Relaxed structures: Ge3N4

In Ge3N4, one N atom in 16 was replaced by C or Se. All runs used one cell of 28 atoms, in which the atoms and the lattice relaxed.

Se substituting for N in Ge3N4 (I-43d), 1 in 16, relaxed in PBE (GPAW):
{"group": "R3", "cell": {"a": 10.011, "c": 12.087}, "sites": [["Ge", "9b", 0.1295, 0.4135, 0.9625], ["Ge", "9b", 0.1666, 0.706, 0.2072], ["Ge", "9b", 0.1734, 0.716, 0.7109], ["Ge", "9b", 0.1784, 0.4629, 0.4585], ["N", "3a", 0, 0, 0.0168], ["N", "3a", 0, 0, 0.5233], ["N", "3a", 0, 0, 0.7735], ["N", "9b", 0.1373, 0.3364, 0.8227], ["N", "9b", 0.1411, 0.8029, 0.0792], ["N", "9b", 0.1484, 0.7976, 0.575], ["N", "9b", 0.1541, 0.359, 0.3251], ["Se", "3a", 0, 0, 0.263]]}
